Relaxed structures: HfZrSe2Te2

In HfZrSe2Te2, every Zr atom was replaced by V or Ta. Each began in the structure of HfZrSe2Te2, and the atoms and the lattice relaxed within its symmetry.

HfZrSe2Te2 (P2/m), relaxed in r2SCAN+D3(BJ) (our DFT code):
{"group": "P2/m", "cell": {"a": 6.58, "b": 3.848, "c": 6.701, "beta": 92.43}, "sites": [["Hf", "1f", 0, 0.5, 0.5], ["Se", "2m", 0.2279, 0, 0.6747], ["Te", "2n", 0.2794, 0.5, 0.1812], ["Zr", "1a", 0, 0, 0]]}

HfZrSe2Te2 (P2/m), relaxed in rVV10 (our DFT code):
{"group": "P2/m", "cell": {"a": 6.582, "b": 3.881, "c": 6.764, "beta": 92.32}, "sites": [["Hf", "1f", 0, 0.5, 0.5], ["Se", "2m", 0.233, 0, 0.6748], ["Te", "2n", 0.2845, 0.5, 0.1807], ["Zr", "1a", 0, 0, 0]]}

HfZrSe2Te2 (P2/m), relaxed in BEEF-vdW (VASP):
{"group": "P2/m", "cell": {"a": 6.75, "b": 3.861, "c": 6.939, "beta": 92.19}, "sites": [["Hf", "1e", 0.5, 0.5, 0], ["Se", "2m", 0.3257, 0, 0.7808], ["Te", "2n", 0.1803, 0.5, 0.2694], ["Zr", "1a", 0, 0, 0]]}

HfZrSe2Te2 (P2/m), relaxed in LDA (VASP):
{"group": "P2/m", "cell": {"a": 6.358, "b": 3.712, "c": 6.521, "beta": 91.78}, "sites": [["Hf", "1f", 0, 0.5, 0.5], ["Se", "2m", 0.2418, 0, 0.6731], ["Te", "2n", 0.2938, 0.5, 0.1795], ["Zr", "1a", 0, 0, 0]]}

HfZrSe2Te2 (P2/m), relaxed in HSE06+D3(BJ) (our DFT code):
{"group": "P2/m", "cell": {"a": 6.306, "b": 3.776, "c": 6.564, "beta": 92.13}, "sites": [["Hf", "1f", 0, 0.5, 0.5], ["Se", "2m", 0.2422, 0, 0.6741], ["Te", "2n", 0.2923, 0.5, 0.1794], ["Zr", "1a", 0, 0, 0]]}

HfZrSe2Te2 (P2/m), relaxed in rev-vdW-DF2 (CP2K):
{"group": "P2/m", "cell": {"a": 6.629, "b": 3.827, "c": 6.696, "beta": 92.37}, "sites": [["Hf", "1f", 0, 0.5, 0.5], ["Se", "2m", 0.2314, 0, 0.6747], ["Te", "2n", 0.2835, 0.5, 0.182], ["Zr", "1a", 0, 0, 0]]}

HfVSe2Te2 (P2/m), spin-polarized, relaxed in rVV10 (our DFT code):
{"group": "P2/m", "cell": {"a": 6.481, "b": 3.725, "c": 6.545, "beta": 93.03}, "sites": [["Hf", "1f", 0, 0.5, 0.5], ["Se", "2m", 0.2382, 0, 0.6884], ["Te", "2n", 0.2755, 0.5, 0.1666], ["V", "1a", 0, 0, 0]]}

HfVSe2Te2 (P2/m), spin-polarized, relaxed in LDA (VASP) (doubtful):
{"group": "P2/m", "cell": {"a": 6.216, "b": 3.552, "c": 6.251, "beta": 92.71}, "sites": [["Hf", "1e", 0.5, 0.5, 0], ["Se", "2m", 0.3087, 0, 0.7517], ["Te", "2n", 0.1648, 0.5, 0.2833], ["V", "1a", 0, 0, 0]]}

HfVSe2Te2 (P2/m), spin-polarized, relaxed in HSE06+D3(BJ) (our DFT code):
{"group": "P2/m", "cell": {"a": 6.141, "b": 3.584, "c": 6.416, "beta": 91.43}, "sites": [["Hf", "1f", 0, 0.5, 0.5], ["Se", "2m", 0.2509, 0, 0.6795], ["Te", "2n", 0.2875, 0.5, 0.1602], ["V", "1a", 0, 0, 0]]}

HfTaSe2Te2 (P2/m), relaxed in BEEF-vdW (VASP):
{"group": "P2/m", "cell": {"a": 6.471, "b": 3.715, "c": 6.926, "beta": 93.23}, "sites": [["Hf", "1e", 0.5, 0.5, 0], ["Se", "2m", 0.3137, 0, 0.7724], ["Ta", "1a", 0, 0, 0], ["Te", "2n", 0.1769, 0.5, 0.2702]]}

HfTaSe2Te2 (P2/m), relaxed in LDA (VASP):
{"group": "P2/m", "cell": {"a": 6.246, "b": 3.61, "c": 6.401, "beta": 92.67}, "sites": [["Hf", "1e", 0.5, 0.5, 0], ["Se", "2m", 0.3171, 0, 0.7529], ["Ta", "1a", 0, 0, 0], ["Te", "2n", 0.175, 0.5, 0.2905]]}

HfTaSe2Te2 (P2/m), relaxed in HSE06+D3(BJ) (our DFT code):
{"group": "P2/m", "cell": {"a": 6.279, "b": 3.617, "c": 6.311, "beta": 92.68}, "sites": [["Hf", "1e", 0.5, 0.5, 0], ["Se", "2m", 0.3163, 0, 0.7491], ["Ta", "1a", 0, 0, 0], ["Te", "2n", 0.1749, 0.5, 0.2926]]}

HfTaSe2Te2 (P2/m), relaxed in rev-vdW-DF2 (CP2K):
{"group": "P2/m", "cell": {"a": 6.435, "b": 3.711, "c": 6.671, "beta": 93.28}, "sites": [["Hf", "1e", 0.5, 0.5, 0], ["Se", "2m", 0.3137, 0, 0.7642], ["Ta", "1a", 0, 0, 0], ["Te", "2n", 0.1778, 0.5, 0.2804]]}

HfVSe2Te2 (P2/m), held on the lattice of HfZrSe2Te2, spin-polarized, relaxed in r2SCAN+D3(BJ) (our DFT code):
{"group": "P2/m", "cell": {"a": 6.578, "b": 3.849, "c": 6.701, "beta": 92.4}, "sites": [["Hf", "1f", 0, 0.5, 0.5], ["Se", "2m", 0.2207, 0, 0.6828], ["Te", "2n", 0.2613, 0.5, 0.1622], ["V", "1a", 0, 0, 0]]}

HfVSe2Te2 (P2/m), held on the lattice of HfZrSe2Te2, spin-polarized, relaxed in rVV10 (our DFT code):
{"group": "P2/m", "cell": {"a": 6.583, "b": 3.881, "c": 6.765, "beta": 92.33}, "sites": [["Hf", "1f", 0, 0.5, 0.5], ["Se", "2m", 0.2253, 0, 0.6847], ["Te", "2n", 0.2649, 0.5, 0.1617], ["V", "1a", 0, 0, 0]]}

HfVSe2Te2 (P2/m), held on the lattice of HfZrSe2Te2, spin-polarized, relaxed in LDA (VASP):
{"group": "P2/m", "cell": {"a": 6.358, "b": 3.712, "c": 6.521, "beta": 91.79}, "sites": [["Hf", "1f", 0, 0.5, 0.5], ["Se", "2m", 0.2315, 0, 0.687], ["Te", "2n", 0.2705, 0.5, 0.1588], ["V", "1a", 0, 0, 0]]}

HfVSe2Te2 (P2/m), held on the lattice of HfZrSe2Te2, spin-polarized, relaxed in HSE06+D3(BJ) (our DFT code):
{"group": "P2/m", "cell": {"a": 6.306, "b": 3.776, "c": 6.564, "beta": 92.12}, "sites": [["Hf", "1f", 0, 0.5, 0.5], ["Se", "2m", 0.236, 0, 0.6794], ["Te", "2n", 0.2751, 0.5, 0.1594], ["V", "1a", 0, 0, 0]]}
